Relaxed structures: MgTiF6

In MgTiF6, every F atom was replaced by H, Cl or Br. Each began in the structure of MgTiF6, and the atoms and the lattice relaxed within its symmetry.

MgTiF6 (R-3), relaxed in vdW-DF3-opt1 (Quantum ESPRESSO):
{"group": "R-3", "cell": {"a": 5.119, "c": 13.417}, "sites": [["F", "18f", 0.0103, 0.6088, 0.2474], ["Mg", "3a", 0, 0, 0], ["Ti", "3b", 0, 0, 0.5]]}

MgTiF6 (R-3), relaxed in r2SCAN (our DFT code):
{"group": "R-3", "cell": {"a": 5.238, "c": 13.344}, "sites": [["F", "18f", 0.0101, 0.4244, 0.2476], ["Mg", "3a", 0, 0, 0], ["Ti", "3b", 0, 0, 0.5]]}

MgTiH6 (R-3), unstable to distortion according to a learned potential, relaxed in vdW-DF3-opt1 (Quantum ESPRESSO):
{"group": "R-3", "cell": {"a": 4.096, "c": 14.244}, "sites": [["H", "18f", 0.0155, 0.3131, 0.2486], ["Mg", "3a", 0, 0, 0], ["Ti", "3b", 0, 0, 0.5]]}

MgTiH6 (R-3), unstable to distortion according to a learned potential, relaxed in WC (SIESTA):
{"group": "R-3", "cell": {"a": 3.945, "c": 14.504}, "sites": [["H", "18f", 0.0175, 0.7217, 0.2481], ["Mg", "3a", 0, 0, 0], ["Ti", "3b", 0, 0, 0.5]]}

MgTiCl6 (R-3), relaxed in PBEsol (our DFT code):
{"group": "R-3", "cell": {"a": 6.089, "c": 16.498}, "sites": [["Cl", "18f", 0.0056, 0.688, 0.5809], ["Mg", "3a", 0, 0, 0], ["Ti", "3b", 0, 0, 0.5]]}

MgTiCl6 (R-3), relaxed in vdW-DF3-opt1 (Quantum ESPRESSO):
{"group": "R-3", "cell": {"a": 6.026, "c": 16.5}, "sites": [["Cl", "18f", 0.0019, 0.3201, 0.419], ["Mg", "3a", 0, 0, 0], ["Ti", "3b", 0, 0, 0.5]]}

MgTiCl6 (R-3), relaxed in r2SCAN (our DFT code):
{"group": "R-3", "cell": {"a": 6.14, "c": 16.659}, "sites": [["Cl", "18f", 0.0089, 0.3183, 0.5808], ["Mg", "3a", 0, 0, 0], ["Ti", "3b", 0, 0, 0.5]]}

MgTiCl6 (R-3), relaxed in HISS (our DFT code):
{"group": "R-3", "cell": {"a": 6.159, "c": 16.575}, "sites": [["Cl", "18f", 0.0134, 0.3165, 0.5805], ["Mg", "3a", 0, 0, 0], ["Ti", "3b", 0, 0, 0.5]]}

MgTiCl6 (R-3), relaxed in WC (SIESTA):
{"group": "R-3", "cell": {"a": 6.049, "c": 16.511}, "sites": [["Cl", "18f", 0.0065, 0.3215, 0.4193], ["Mg", "3a", 0, 0, 0], ["Ti", "3b", 0, 0, 0.5]]}

MgTiBr6 (R-3), relaxed in vdW-DF3-opt1 (Quantum ESPRESSO):
{"group": "R-3", "cell": {"a": 6.415, "c": 17.518}, "sites": [["Br", "18f", 0.0069, 0.6816, 0.4188], ["Mg", "3a", 0, 0, 0], ["Ti", "3b", 0, 0, 0.5]]}

MgTiBr6 (R-3), relaxed in r2SCAN (our DFT code):
{"group": "R-3", "cell": {"a": 6.533, "c": 17.724}, "sites": [["Br", "18f", 0.0035, 0.6851, 0.581], ["Mg", "3a", 0, 0, 0], ["Ti", "3b", 0, 0, 0.5]]}

MgTiBr6 (R-3), relaxed in HISS (our DFT code):
{"group": "R-3", "cell": {"a": 6.526, "c": 17.622}, "sites": [["Br", "18f", 0.0048, 0.3163, 0.5807], ["Mg", "3a", 0, 0, 0], ["Ti", "3b", 0, 0, 0.5]]}

MgTiBr6 (R-3), relaxed in HSE06 (our DFT code):
{"group": "R-3", "cell": {"a": 6.583, "c": 17.696}, "sites": [["Br", "18f", 0.0085, 0.3168, 0.5807], ["Mg", "3a", 0, 0, 0], ["Ti", "3b", 0, 0, 0.5]]}

MgTiBr6 (R-3), relaxed in WC (SIESTA):
{"group": "R-3", "cell": {"a": 6.427, "c": 17.498}, "sites": [["Br", "18f", 0.0055, 0.351, 0.0856], ["Mg", "3a", 0, 0, 0], ["Ti", "3b", 0, 0, 0.5]]}
